Relaxed structures: FeSiO3

In FeSiO3, the spins of the Fe atoms were started parallel, alternating in sign from one plane of Fe to the next, or absent. The atoms, the lattice and the sizes of the moments relaxed in each state.

FeSiO3 (C2/c), spins ferromagnetic, relaxed in PBEsol (VASP):
{"group": "C2/c", "cell": {"a": 10.145, "b": 8.757, "c": 5.287, "beta": 110.98}, "sites": [["Fe", "4e", 0, 0.0758, 0.75], ["Fe", "4e", 0, 0.207, 0.25], ["O", "8f", 0.116, 0.2458, 0.6256], ["O", "8f", 0.1353, 0.47, 0.9756], ["O", "8f", 0.1395, 0.0878, 0.1456], ["Si", "8f", 0.1866, 0.411, 0.7324]]}

FeSiO3 (C2/c), spins alternating (001) planes, relaxed in PBEsol (VASP):
{"group": "C2/c", "cell": {"a": 10.166, "b": 8.631, "c": 5.393, "beta": 112.1}, "sites": [["Fe", "4e", 0, 0.0758, 0.25], ["Fe", "4e", 0, 0.2037, 0.75], ["O", "8f", 0.1165, 0.2424, 0.1274], ["O", "8f", 0.1359, 0.4757, 0.463], ["O", "8f", 0.1382, 0.0877, 0.6434], ["Si", "8f", 0.1868, 0.4112, 0.2277]]}

FeSiO3 (C2/c), no spin, relaxed in PBEsol (VASP):
{"group": "C2/c", "cell": {"a": 11.148, "b": 8.129, "c": 5.406, "beta": 119.0}, "sites": [["Fe", "4e", 0, 0.1296, 0.25], ["Fe", "4e", 0, 0.1296, 0.75], ["O", "8f", 0.1026, 0.2321, 0.6026], ["O", "8f", 0.1393, 0.1437, 0.1393], ["O", "8f", 0.1575, 0.4998, 0.9078], ["Si", "8f", 0.1973, 0.4003, 0.6974]]}
